Relaxed structures: Zr2Ta5C7

One point defect at a time was put into Zr2Ta5C7: C vacancy (site 2 of 4); Zr vacancy; Zr-on-Ta antisite (site 3 of 3). The perfect cell has 28 atoms. Its lattice was held, and the atoms relaxed.

A neutral C vacancy (site 2 of 4) in Zr2Ta5C7 (C2/m), 28-atom cell, relaxed in PBEsol:
27
Lattice="-5.2746 1.5909 0.0011 -0.0001 6.3632 0 0.961 3.1817 -9.4887" pbc="T T T"
C -2.863 9.548 -8.861
C -2.881 6.361 -8.822
Ta -1.435 7.96 -8.157
Ta -1.455 4.772 -8.092
C -0.054 3.18 -7.489
C -0.06 6.365 -7.481
Zr -3.837 6.365 -6.802
Zr -3.847 9.544 -6.77
C -2.349 4.773 -6.073
C -2.342 7.958 -6.078
Ta -0.999 3.12 -5.462
Ta -1.037 6.427 -5.43
C 0.48 1.591 -4.744
Ta -3.277 4.709 -4.058
Ta -3.315 8.016 -4.026
C -1.971 3.178 -3.41
C -1.965 6.363 -3.414
Zr -0.466 1.592 -2.717
Zr -0.477 4.77 -2.685
C -4.254 4.771 -2.006
C -4.259 7.956 -1.999
Ta -2.859 6.364 -1.395
Ta -2.879 3.176 -1.33
C -1.433 4.775 -0.666
C -1.451 1.588 -0.627
Ta 0 0 0
Ta 0 3.182 0

A neutral Zr vacancy in Zr2Ta5C7 (C2/m), 28-atom cell, relaxed in PBEsol:
27
Lattice="-5.2746 1.5909 0.0011 -0.0001 6.3632 0 0.961 3.1817 -9.4887" pbc="T T T"
C -2.847 6.369 -8.867
C -2.85 9.546 -8.862
Ta -1.431 4.769 -8.166
Ta -1.448 7.958 -8.118
C -0.062 3.181 -7.488
C -0.064 6.364 -7.489
Zr -3.841 6.359 -6.809
Zr -3.851 9.55 -6.776
C -2.357 4.773 -6.073
C -2.363 7.951 -6.07
Ta -0.979 3.203 -5.317
Ta -1.001 6.334 -5.33
C 0.459 4.772 -4.737
C 0.46 7.953 -4.735
Ta -3.373 4.787 -4.003
Ta -3.478 7.923 -4.035
C -1.988 3.17 -3.419
C -1.998 6.376 -3.421
Zr -0.484 1.589 -2.692
C -4.223 4.761 -1.997
C -4.235 7.963 -1.995
Ta -2.746 3.214 -1.381
Ta -2.856 6.348 -1.419
C -1.431 1.59 -0.64
C -1.434 4.774 -0.625
Ta -5.211 4.804 -0.087
Ta -5.244 7.929 -0.096

A neutral Zr-on-Ta antisite (site 3 of 3) in Zr2Ta5C7 (C2/m), 28-atom cell, relaxed in PBEsol:
28
Lattice="-5.2746 1.5909 0.0011 -0.0001 6.3632 0 0.961 3.1817 -9.4887" pbc="T T T"
C -2.891 6.394 -8.874
C -2.89 9.515 -8.873
Zr -1.46 4.773 -8.134
Ta -1.451 7.954 -8.139
C -0.029 3.148 -7.469
C -0.03 6.397 -7.472
Zr -3.831 6.367 -6.788
Zr -3.815 9.542 -6.78
C -2.343 7.95 -6.067
C -2.358 4.776 -6.025
Ta -0.939 3.179 -5.414
Ta -0.943 6.365 -5.415
C -4.783 3.181 -4.745
C -4.789 6.363 -4.736
Ta -3.363 4.773 -4.057
Ta -3.361 7.954 -4.069
C -1.963 3.182 -3.411
C -1.963 6.364 -3.412
Zr -0.477 1.59 -2.71
Zr -0.481 4.772 -2.694
C -4.266 4.772 -2.003
C -4.259 7.954 -2.012
Ta -2.867 3.183 -1.358
Ta -2.864 6.362 -1.358
C -1.445 1.587 -0.674
C -1.461 4.776 -0.64
Ta -0.019 3.183 -0.008
Ta -0.01 6.362 -0.002
